Computed properties of VZrCN (P21/m)

VZrCN was derived from HfZrCN (P21/m; itself made from HfN by substitution) by replacing Hf by V.

How was it computed?
The geometry is from PBEsol (GPAW, 850 eV cutoff) under symmetry constraints. Values from the machine-learned potential PET-OMat-S follow a separate relaxation.

Computing times, on virtual CPUs of a shared server
Method | k-points | One run
PBEsol (GPAW) | 7×12×7 | 3.6 min on 8 CPUs
r2SCAN (VASP) | 7×12×7 | not given
PET-OMat-S | n/a | under 1 s on 1 CPU
One run is the wall time to compute the 8-atom cell from scratch, at fixed geometry with those k-points, plus any analysis of its bands, orbitals and charges, which differs between methods.

The density of states is a broadened average over interpolated bands, and can be 20% or more from the value at the Fermi level itself. The formation energy's elemental references include diamond-cubic C.

Where are the atoms?
The crystal is monoclinic (P21/m). Its primitive cell in POSCAR format:
VZrCN
1.0
-1.8173 0 4.9907
0 -3.0909 0
5.4147 0 -0.0095
C N Zr V
2 2 2 2
Direct
0.2297 0.25 0.9952
0.7703 0.75 0.0048
0.2284 0.75 0.4885
0.7716 0.25 0.5115
0.4912 0.25 0.7468
0.5088 0.75 0.2532
0.9979 0.75 0.7701
0.0021 0.25 0.2299

What does the calculation predict?
Method | Formation energy (eV/atom) | Volume per atom (Å³) | Bulk modulus (GPa) | Density of states at E_F (states/eV per atom)
PBEsol | −1.086 | 10.43 | n/a | 0.48
PET-OMat-S | −1.025 | 10.81 | 229 | n/a

It has no band gap in PBEsol, and the states at the Fermi level are mainly V d.

What is known of its stability?
At 0 K, PET-OMat-S finds no imaginary vibration in a supercell of 32 atoms.